Relaxed structures: CsCl

In CsCl, a fraction x of the Cs atoms was replaced by Rb. Every composition used one cell of 8 atoms with 4 of these sites, and the atoms and the lattice relaxed.

CsRbCl2 (P4/mmm), relaxed in r2SCAN (GPAW):
{"group": "P4/mmm", "cell": {"a": 4.82, "c": 6.817}, "sites": [["Cl", "1b", 0, 0, 0.5], ["Cl", "1c", 0.5, 0.5, 0], ["Cs", "1a", 0, 0, 0], ["Rb", "1d", 0.5, 0.5, 0.5]]}
